Relaxed structures: Cu2SnS3

Films of Cu2SnS3 with (010) faces were cut to different thicknesses. Each has the bulk's composition, and bare surfaces. The in-plane lattice was held at the bulk's, and all atoms relaxed.

Cu2SnS3 (Cc), relaxed in PBE (GPAW):
{"group": "Cc", "cell": {"a": 6.718, "b": 11.636, "c": 6.749, "beta": 109.7}, "sites": [["Cu", "4a", 0.4775, 0.0817, 0.4875], ["Cu", "4a", 0.4884, 0.2474, 0.9869], ["S", "4a", 0.3489, 0.4087, 0.1043], ["S", "4a", 0.3544, 0.2394, 0.623], ["S", "4a", 0.3847, 0.0845, 0.1231], ["Sn", "4a", 0.4987, 0.4077, 0.5042]]}

The (010) surface of Cu2SnS3 (Cc), 5.8 Å film, relaxed in r2SCAN (VASP):
12
Lattice="6.663 0.0006 0 -2.2349 6.2537 0 0 0 16.9175" pbc="T T F"
S 0.045 2.356 6.366
S 2.135 5.329 6.397
Sn 6.383 0.123 7.099
Cu 1.994 3.202 7.083
S 3.501 2.106 8.386
Cu -0.912 2.848 8.437
S -0.948 5.233 8.531
Cu 1.302 5.975 8.481
Cu 6.443 0.076 9.834
Sn 1.934 3.25 9.819
S -0.079 2.202 10.521
S 2.259 5.483 10.551

The (010) surface of Cu2SnS3 (Cc), 5.8 Å film, relaxed in PBE (GPAW):
12
Lattice="6.749 0 0 -2.2642 6.3244 0 0 0 16.9175" pbc="T T F"
S 0.046 2.383 6.355
S 2.164 5.391 6.382
Sn 6.474 0.117 7.08
Cu 2.019 3.239 7.05
S 3.546 2.13 8.375
Cu -0.935 2.884 8.44
S -0.961 5.293 8.543
Cu 1.307 6.046 8.478
Sn 1.967 3.279 9.837
Cu 6.525 0.077 9.867
S -0.078 2.229 10.536
S 2.288 5.545 10.563

The (010) surface of Cu2SnS3 (Cc), 11.6 Å film, relaxed in r2SCAN (VASP):
24
Lattice="6.663 0.0006 0 -2.2349 6.2537 0 0 0 22.7353" pbc="T T F"
S 0 2.354 6.442
S 2.081 5.316 6.405
Sn 6.304 0.118 7.15
Cu 1.915 3.233 7.114
Cu 5.572 2.998 8.345
S 3.423 2.167 8.399
Cu 1.216 6.095 8.378
S -0.994 5.304 8.574
S -0.005 2.169 10.313
Sn 2.324 3.103 10.324
S 2.203 5.503 10.408
Cu 4.444 6.077 10.363
S -1.128 5.503 12.328
S 3.326 2.17 12.422
Sn -1.008 3.102 12.411
Cu 1.112 6.076 12.372
S 2.338 5.305 14.162
S 0.092 2.167 14.336
Cu 2.241 2.998 14.391
Cu -2.116 6.095 14.357
Sn 2.972 0.118 15.586
Cu 5.247 3.234 15.622
S 3.332 2.355 16.293
S -1.25 5.316 16.331

The (010) surface of Cu2SnS3 (Cc), 11.6 Å film, relaxed in PBE (GPAW):
24
Lattice="6.749 0 0 -2.2642 6.3244 0 0 0 22.7353" pbc="T T F"
S 0.014 2.384 6.389
S 2.115 5.381 6.359
Sn 6.382 0.132 7.133
Cu 1.951 3.272 7.059
Cu 5.631 3.023 8.294
Cu 1.231 6.165 8.349
S 3.467 2.189 8.368
S -1 5.357 8.543
S -0.005 2.19 10.291
Sn 2.352 3.136 10.321
Cu 4.486 6.139 10.337
S 2.223 5.569 10.403
S -1.151 5.569 12.332
S 3.37 2.19 12.444
Sn -1.023 3.136 12.414
Cu 1.111 6.139 12.398
S 2.374 5.357 14.192
S 0.092 2.189 14.368
Cu 2.257 3.023 14.441
Cu -2.143 6.165 14.386
Sn 3.007 0.132 15.602
Cu 5.326 3.272 15.676
S 3.389 2.384 16.347
S -1.26 5.381 16.376

The (010) surface of Cu2SnS3 (Cc), 17.5 Å film, relaxed in r2SCAN (VASP):
36
Lattice="6.663 0.0006 0 -2.2349 6.2537 0 0 0 28.553" pbc="T T F"
S 2.072 5.31 6.42
S -0.027 2.364 6.484
Sn 6.277 0.128 7.189
Cu 1.893 3.236 7.151
S 3.407 2.175 8.431
Cu 5.554 3.021 8.387
Cu 1.214 6.105 8.389
S -1.001 5.321 8.6
S -0.037 2.182 10.364
Sn 2.297 3.101 10.354
S 2.197 5.505 10.421
Cu 4.434 6.086 10.387
Cu 1.088 6.097 12.337
S -1.135 5.512 12.351
S 3.29 2.166 12.459
Sn -1.046 3.11 12.469
S 2.272 5.329 14.155
Cu 4.407 6.163 14.236
Cu 2.193 3.036 14.317
S 0.058 2.202 14.398
S -1.159 5.292 16.094
Sn 1.168 6.237 16.084
S 3.314 2.386 16.202
Cu 5.537 2.97 16.216
S -0.017 2.378 18.132
Cu 2.22 2.959 18.166
S 2.177 5.309 18.189
Sn -2.152 6.227 18.199
S 3.448 2.194 19.953
S -1.041 5.301 20.122
Cu -1 2.978 20.164
Cu 1.105 6.147 20.166
Cu 6.342 0.109 21.402
Sn 1.828 3.255 21.364
S -0.142 2.183 22.133
S 2.187 5.491 22.069

The (010) surface of Cu2SnS3 (Cc), 17.5 Å film, relaxed in PBE (GPAW):
36
Lattice="6.749 0 0 -2.2642 6.3244 0 0 0 28.553" pbc="T T F"
S 2.103 5.372 6.35
S -0.012 2.388 6.396
Sn 6.363 0.131 7.131
Cu 1.933 3.265 7.056
Cu 5.626 3.046 8.308
Cu 1.225 6.186 8.33
S 3.458 2.199 8.364
S -1.005 5.372 8.543
S -0.039 2.201 10.31
Sn 2.323 3.134 10.316
Cu 4.485 6.154 10.337
S 2.223 5.572 10.381
S -1.153 5.578 12.326
Cu 1.094 6.168 12.314
Sn -1.067 3.141 12.439
S 3.322 2.188 12.452
S 2.298 5.394 14.152
Cu 4.455 6.242 14.222
Cu 2.212 3.08 14.331
S 0.056 2.232 14.401
S -1.184 5.35 16.101
Sn 1.176 6.303 16.114
S 3.353 2.416 16.227
Cu 5.601 3.006 16.239
S -0.019 2.41 18.172
Cu 2.242 2.992 18.216
S 2.203 5.363 18.243
Sn -2.184 6.296 18.237
S 3.501 2.21 20.011
Cu -1.018 3.023 20.223
S -1.048 5.362 20.189
Cu 1.119 6.208 20.245
Sn 1.857 3.293 21.422
Cu 6.44 0.103 21.497
S -0.139 2.209 22.203
S 2.23 5.55 22.157
